Relaxed structures: Sr3ZrTi2O9

Biaxial strain was applied to Sr3ZrTi2O9 in the (110) plane. Positive strain is tensile. The atoms and the rest of the lattice relaxed, so that the only stress is the imposed one.

Sr3ZrTi2O9 (P4/mmm), unstable to distortion according to a learned potential, relaxed in r2SCAN (VASP):
{"group": "P4/mmm", "cell": {"a": 4.011, "c": 11.938}, "sites": [["O", "1c", 0.5, 0.5, 0], ["O", "2e", 0, 0.5, 0.5], ["O", "2h", 0.5, 0.5, 0.3229], ["O", "4i", 0, 0.5, 0.1621], ["Sr", "1a", 0, 0, 0], ["Sr", "2g", 0, 0, 0.3211], ["Ti", "2h", 0.5, 0.5, 0.1623], ["Zr", "1d", 0.5, 0.5, 0.5]]}

Sr3ZrTi2O9 (P4/mmm), -1% biaxial strain in the (110) plane, relaxed in r2SCAN (VASP):
{"group": "Cmmm", "cell": {"a": 5.616, "b": 5.71, "c": 11.818}, "sites": [["O", "2b", 0, 0.5, 0], ["O", "4f", 0.25, 0.25, 0.5], ["O", "4l", 0, 0.5, 0.3231], ["O", "8m", 0.25, 0.25, 0.1622], ["Sr", "2a", 0, 0, 0], ["Sr", "4k", 0, 0, 0.3216], ["Ti", "4l", 0, 0.5, 0.1623], ["Zr", "2c", 0, 0.5, 0.5]]}

Sr3ZrTi2O9 (P4/mmm), -1% biaxial strain in the (110) plane, relaxed in PBEsol (VASP):
{"group": "Cmmm", "cell": {"a": 5.593, "b": 5.688, "c": 11.767}, "sites": [["O", "2b", 0, 0.5, 0], ["O", "4f", 0.25, 0.25, 0.5], ["O", "4l", 0, 0.5, 0.3232], ["O", "8m", 0.25, 0.25, 0.1621], ["Sr", "2a", 0, 0, 0], ["Sr", "4k", 0, 0, 0.3214], ["Ti", "4l", 0, 0.5, 0.1623], ["Zr", "2c", 0, 0.5, 0.5]]}

Sr3ZrTi2O9 (P4/mmm), +1% biaxial strain in the (110) plane, relaxed in r2SCAN (VASP):
{"group": "Cmmm", "cell": {"a": 5.636, "b": 5.73, "c": 12.057}, "sites": [["O", "2b", 0, 0.5, 0], ["O", "4f", 0.25, 0.25, 0.5], ["O", "4l", 0, 0.5, 0.3227], ["O", "8m", 0.25, 0.25, 0.1621], ["Sr", "2a", 0, 0, 0], ["Sr", "4k", 0, 0, 0.3206], ["Ti", "4l", 0, 0.5, 0.1623], ["Zr", "2c", 0, 0.5, 0.5]]}

Sr3ZrTi2O9 (P4/mmm), +1% biaxial strain in the (110) plane, relaxed in PBEsol (VASP):
{"group": "Cmmm", "cell": {"a": 5.612, "b": 5.706, "c": 12.005}, "sites": [["O", "2b", 0, 0.5, 0], ["O", "4f", 0.25, 0.25, 0.5], ["O", "4l", 0, 0.5, 0.3228], ["O", "8m", 0.25, 0.25, 0.162], ["Sr", "2a", 0, 0, 0], ["Sr", "4k", 0, 0, 0.3204], ["Ti", "4l", 0, 0.5, 0.1623], ["Zr", "2c", 0, 0.5, 0.5]]}

Sr3ZrTi2O9 (P4/mmm), +2% biaxial strain in the (110) plane, relaxed in r2SCAN (VASP):
{"group": "Cmmm", "cell": {"a": 5.601, "b": 5.786, "c": 12.177}, "sites": [["O", "2b", 0, 0.5, 0], ["O", "4f", 0.25, 0.25, 0.5], ["O", "4l", 0, 0.5, 0.3224], ["O", "8m", 0.25, 0.25, 0.162], ["Sr", "2a", 0, 0, 0], ["Sr", "4k", 0, 0, 0.32], ["Ti", "4l", 0, 0.5, 0.1622], ["Zr", "2c", 0, 0.5, 0.5]]}

Sr3ZrTi2O9 (P4/mmm), +2% biaxial strain in the (110) plane, relaxed in PBEsol (VASP):
{"group": "Cmmm", "cell": {"a": 5.575, "b": 5.762, "c": 12.124}, "sites": [["O", "2b", 0, 0.5, 0], ["O", "4f", 0.25, 0.25, 0.5], ["O", "4l", 0, 0.5, 0.3225], ["O", "8m", 0.25, 0.25, 0.162], ["Sr", "2a", 0, 0, 0], ["Sr", "4k", 0, 0, 0.3198], ["Ti", "4l", 0, 0.5, 0.1623], ["Zr", "2c", 0, 0.5, 0.5]]}

Sr3ZrTi2O9 (P4/mmm), +2% biaxial strain in the (110) plane, other dimensions held, relaxed in r2SCAN (VASP):
{"group": "Cmmm", "cell": {"a": 5.673, "b": 5.786, "c": 12.177}, "sites": [["O", "2b", 0, 0.5, 0], ["O", "4f", 0.25, 0.25, 0.5], ["O", "4l", 0, 0.5, 0.3223], ["O", "8m", 0.25, 0.25, 0.162], ["Sr", "2a", 0, 0, 0], ["Sr", "4k", 0, 0, 0.3197], ["Ti", "4l", 0, 0.5, 0.1622], ["Zr", "2c", 0, 0.5, 0.5]]}

Sr3ZrTi2O9 (P4/mmm), +2% biaxial strain in the (110) plane, other dimensions held, relaxed in PBEsol (VASP):
{"group": "Cmmm", "cell": {"a": 5.649, "b": 5.762, "c": 12.124}, "sites": [["O", "2b", 0, 0.5, 0], ["O", "4f", 0.25, 0.25, 0.5], ["O", "4l", 0, 0.5, 0.3224], ["O", "8m", 0.25, 0.25, 0.162], ["Sr", "2a", 0, 0, 0], ["Sr", "4k", 0, 0, 0.3195], ["Ti", "4l", 0, 0.5, 0.1623], ["Zr", "2c", 0, 0.5, 0.5]]}
